Cs2OsO2Cl4 (C2/m)

This crystal was derived from Cs2OsO2F4 (C2/m) by replacing F by Cl.

The DFT code relaxed the cell in r2SCAN, with the DFT code's soft PAW datasets, plane waves to 500 eV, Gaussian smearing of 0.02 eV. A copy was also relaxed with the hybrid HSE06, PBEsol and the machine-learned potential SevenNet-l3i5+D3(BJ).

Computing times, on virtual CPUs of a shared AMD EPYC server
Method | k-points | One run
r2SCAN | 5×5×5 | 69 s on 1 CPU
PBEsol | 5×5×5 | 46 s on 1 CPU
r2SCAN+D3(BJ)-ATM | 5×5×5 | 40 s on 1 CPU
r2SCANh | 3×3×3 | 81 s on 1 CPU
HSE06 | 3×3×3 | 58 s on 1 CPU
SevenNet-l3i5+D3(BJ) | n/a | under 1 s on 1 CPU
One run is the wall time to compute the 9-atom cell from scratch, at fixed geometry with those k-points, plus any analysis of its bands, orbitals and charges, which differs between methods. Semilocal runs correct the energies, forces and stresses of r2SCANh and HSE06 for a coarse k-mesh, and a single run's time leaves them out.

Spin-orbit coupling is left out of the properties listed below, though the crystal holds Os. The HSE06 k-mesh is coarse, which can put its gap about 0.05 eV off.

Band gap (eV): r2SCAN gives 2.04, HSE06 gives 3.43, PBEsol gives 1.61
Formation energy (eV/atom): r2SCAN gives −1.520, HSE06 gives −1.354, PBEsol gives −1.374, SevenNet-l3i5+D3(BJ) gives −1.415
Volume per atom (Å³): r2SCAN gives 27.26, HSE06 gives 28.56, PBEsol gives 26.40, SevenNet-l3i5+D3(BJ) gives 27.24
Mean electronic permittivity: r2SCAN gives 2.99, PBEsol gives 3.25
Highest TO phonon at Γ (cm⁻¹): r2SCAN gives 946, HSE06 gives 993, PBEsol gives 925, SevenNet-l3i5+D3(BJ) gives 975

In r2SCAN the gap is direct; the valence edge is mainly Os d and Cl p; the conduction edge is mainly O p and Os d.

At 0 K, r2SCAN finds no imaginary vibration at the zone centre, though PBEsol finds almost no stiffness against one strain.

data_Cs2OsO2Cl4
_symmetry_space_group_name_H-M 'C2/m'
_symmetry_Int_Tables_number 12
_cell_length_a 11.807
_cell_length_b 7.207
_cell_length_c 5.87
_cell_angle_alpha 90
_cell_angle_beta 100.77
_cell_angle_gamma 90
loop_
_atom_site_label
_atom_site_fract_x
_atom_site_fract_y
_atom_site_fract_z
O1 0.117 0 0.2282
Cl1 0.4085 0.2625 0.1891
Cs1 0.6682 0 0.3276
Os1 0 0 0

Os has 4 Cl at 2.40 and 2 O at 1.74 Å.